Crystal record: MoMnCoGa (F-43m)

This crystal was modelled from MoMnFeGa (F-43m) by replacing Fe by Co.

Structure relaxed by PBEsol in the program VASP. Relaxed separately: the machine-learned potential MACE-MPA-0.

Computing times, on virtual CPUs of a shared Intel Xeon server
Method | k-points | One run
PBEsol (VASP) | 10×10×10 | not given
r2SCAN (VASP) | 10×10×10 | not given
RPA@PBEsol (VASP) | n/a | not given
MACE-MPA-0 | n/a | under 1 s on 1 CPU
PBEsol+DMFT (w2dynamics) | 14×14×14 | 17 min on 8 CPUs
One run is the wall time to compute the 4-atom cell from scratch, at fixed geometry with those k-points, plus any analysis of its bands, orbitals and charges, which differs between methods. The RPA's time for a cell covers about twenty starts of its program, on the primitive cell and several k-meshes, which count as one run. DMFT's k-points and times are for primitive cells, which can have fewer atoms, and one run covers its bands and all the iterations of its loop.

The formation energy's elemental references include antiferromagnetic fcc Mn. Optical values are for the mean permittivity over polarisations, from direct transitions, broadened by 0.1 eV or more, and lack excitons, local fields and phonons. They have a k-mesh of their own (18×18×18), which can leave them a few per cent off. Free electrons have Gaussian fillings of 0.2 eV here, and an assumed damping of 0.1 eV. In tests on known metals, the reflectance of orange or red light was typically 5 points off, but up to 30 in coloured ones such as copper and gold. In tests on known crystals, the index and extinction at 193 nm were typically 0.1 off, and at times 0.6. The density of states is a broadened average over interpolated bands, and can be 20% or more from the value at the Fermi level itself. Bulk MoMnCoGa (MoMnCoGa) was computed with parallel spins. At its relaxed geometry under PBEsol, the lower of two antiparallel starts ends within 15 meV per magnetic atom, so the true order is left open.

The crystal is cubic (F-43m). Its primitive cell in fractional coordinates:
a, b, c = 4.11, 4.11, 4.11 Å; α, β, γ = 60°, 60°, 60°
Mn 0.75 0.75 0.75
Co 0.25 0.25 0.25
Ga 0.5 0.5 0.5
Mo 0 0 0

Property | PBEsol | MACE-MPA-0
Formation energy (eV/atom) | −0.087 | −0.094
Spin moment per atom (μB) | 0.23 | n/a
Volume per atom (Å³) | 12.27 | 12.83
Reflectance at 589 nm (%) | 62.0 | n/a
Refractive index at 589 nm | 5.72 | n/a
Extinction coefficient at 193 nm | 2.15 | n/a
Bulk modulus (GPa) | n/a | 185
Density of states within 0.4 eV of E_F (states/eV per atom) | 0.85 | n/a

It has no band gap in PBEsol, and the states at the Fermi level are mainly Co d, Mo d and Mn d. In GPAW, PBEsol gives a refractive index at 589 nm of 5.24. Dynamical mean-field theory (PBEsol+DMFT in w2dynamics; U = 7.3 eV and J = 0.88 eV on Co d; U = 6 eV and J = 0.76 eV on Mn d; U = 3.2 eV and J = 0.53 eV on Mo d) describes the paramagnet at 600 K. Such results depend on U and J. The paramagnet is a metal whose quasiparticles are damped, so its mass enhancement is rough. It has a mass enhancement of 1.8 and no large unscreened d moment.

At 0 K, MACE-MPA-0 finds no imaginary vibration in a supercell of 32 atoms. The RPA's numerical error is about 5 meV per atom in a crystal with a clear gap and 15 in one without (40 in a magnetic metal), or at times three times that, so it doesn't resolve smaller differences. Its formation energies count from magnetic elements whose own energies can be 0.1 to 0.2 eV per atom off. In RPA@PBEsol (VASP), at the PBEsol geometry and so with some strain energy, this crystal's formation energy from the elements is −0.054 eV/atom.